Crystal record: MgLu2HfO6 (R-3)

This crystal was modelled from MgLa2HfO6 (R-3) by replacing La by Lu.

We optimised the atoms and lattice with plane-wave r2SCAN in our DFT code, keeping the symmetry. We then ran the hybrid HSE06 (our DFT code) on the result.

Computing times, on virtual CPUs of a shared AMD EPYC server
Method | k-points | One run
r2SCAN (our DFT code) | 5×5×5 | 34 s on 1 CPU
r2SCAN-L (VASP) | 5×5×5 | not given
r2SCAN+D3(BJ)-ATM (our DFT code) | 5×5×5 | 20 s on 1 CPU
HSE06 (our DFT code) | 3×3×3 | 33 s on 1 CPU
HISS (our DFT code) | 3×3×3 | 37 s on 1 CPU
HSE06+BSE (VASP) | 5×5×5 | not given
One run is the wall time to compute the 10-atom cell from scratch, at fixed geometry with those k-points, plus any analysis of its bands, orbitals and charges, which differs between methods. The time of a method with +BSE in its name includes its semilocal bands and screening, but not the run whose gap it borrows.

For the thermal conductivity, force constants were fitted to randomly displaced supercells, with k-meshes of their own, for the phonons' Boltzmann equation with three-phonon, four-phonon and isotope scattering. The crystal is perfect, ordered and at its 0 K volume, and conduction and scattering by electrons are left out. With r2SCAN or PBEsol, half of about 90 measured crystals came within a fifth and nine in ten within a factor of 2, not counting the softest and most anharmonic, for which no value is given. Heat that tunnels between modes is added, by Wigner's formula. A learned potential lacks long-range dipole forces, and is typically 10 to 25% from DFT.

The crystal is trigonal (R-3). Its primitive cell in extended XYZ format, in Å:
10
Lattice="2.7726 1.6007 4.6914 -2.7726 1.6007 4.6914 0 -3.2015 4.6914" pbc="T T T"
O -1.136 -1.403 8.089
O 1.136 1.403 5.986
O 1.783 -0.283 8.089
O -1.783 0.283 5.986
O -0.647 1.686 8.089
O 0.647 -1.686 5.986
Mg 0 0 0
Lu 0 0 2.987
Lu 0 0 11.087
Hf 0 0 7.037

Band gap (eV): r2SCAN gives 4.95, HSE06 gives 6.00
Formation energy (eV/atom): r2SCAN gives −3.553
Volume per atom (Å³): r2SCAN gives 12.49
Mean lattice thermal conductivity at 300 K (W/(m K)): r2SCAN gives 7.27

In r2SCAN the gap is nearly direct; the valence edge is mainly O p. The machine-learned potential PET-OMAD-S+D3(BJ) disagrees on the mean lattice thermal conductivity at 300 K, giving 5.11 W/(m K). Excitons were added by the Bethe-Salpeter equation (HSE06+BSE, in VASP), on PBEsol bands moved rigidly to the gap of HSE06. The equation's k-mesh and limited bands can put its refractive index 5% off, or 10% near the absorption edge. HSE06's gap is often 1 to 3 eV too narrow in a wide-gap crystal, and about 1 eV in a thin film, which puts the excitons too low by as much, and an index up to 15% too high. In HSE06+BSE, the mean refractive index at 589 nm is 2.07.

At 0 K, r2SCAN finds no imaginary vibration at the zone centre.